Computed properties of Ag4C2SO5 (Pm)

This crystal was derived from Ag2CO3 (P21/m) by replacing 16.7% of the O by S in an ordered pattern.

How was it computed?
Our DFT code relaxed the cell in r2SCAN, with our DFT code's soft PAW datasets, plane waves to 500 eV, Gaussian smearing of 0.02 eV. That geometry also served for the hybrid HSE06 (VASP). A copy was also relaxed with PBEsol (our DFT code).

Computing times, on virtual CPUs of a shared AMD EPYC server
Method | k-points | One run
r2SCAN (our DFT code) | 8×3×5 | 2.2 min on 1 CPU
PBEsol (our DFT code) | 8×3×5 | 64 s on 1 CPU
r2SCAN+D4 (our DFT code) | 8×3×5 | 74 s on 1 CPU
HSEsol (our DFT code) | 6×2×4 | 1.9 min on 2 CPUs
HSE06 (VASP) | 6×2×4 | not given
One run is the wall time to compute the 12-atom cell from scratch, at fixed geometry with those k-points, plus any analysis of its bands, orbitals and charges, which differs between methods. Semilocal runs correct the energies, forces and stresses of HSEsol (our DFT code) and HSE06 (VASP) for a coarse k-mesh, and a single run's time leaves them out.

A machine-learned potential finds that this structure, once disturbed, distorts and gains at least 10 meV per atom. The formation energy's elemental references include diamond-cubic C and the S8 molecule. The HSE06 k-mesh is coarse, which can put its gap about 0.05 eV off.

Where are the atoms?
The crystal is monoclinic (Pm). Its primitive cell in POSCAR format:
Ag4C2SO5
1.0
3.3734 0 -0.0752
0 9.6664 0
-0.2683 0 5.1239
C S O Ag
2 1 5 4
Direct
0.6983 0.75 0.6871
0.2887 0.25 0.2829
0.8843 0.75 0.0241
0.1399 0.25 0.0421
0.3666 0.1355 0.4031
0.6313 0.8663 0.5842
0.6313 0.6337 0.5842
0.3666 0.3645 0.4031
0.2403 0.5562 0.1917
0.7562 0.4195 0.8029
0.7562 0.0805 0.8029
0.2403 0.9438 0.1917

What does the calculation predict?
Property | Method and value
Band gap (eV) | r2SCAN gives 0.82, HSE06 gives 1.66, PBEsol gives 0.54
Formation energy (eV/atom) | r2SCAN gives −0.711, PBEsol gives −0.620
Volume per atom (Å³) | r2SCAN gives 13.91, PBEsol gives 13.73
Bulk modulus (GPa) | PBEsol gives 50

In r2SCAN the gap is indirect; the valence edge is mainly Ag d and O p. The machine-learned potential SevenNet-0 has no result, as it relaxes the crystal to another structure.

What is known of its stability?
At 0 K, r2SCAN finds no imaginary vibration at the zone centre, though PBEsol finds a vibration that is very soft or unstable.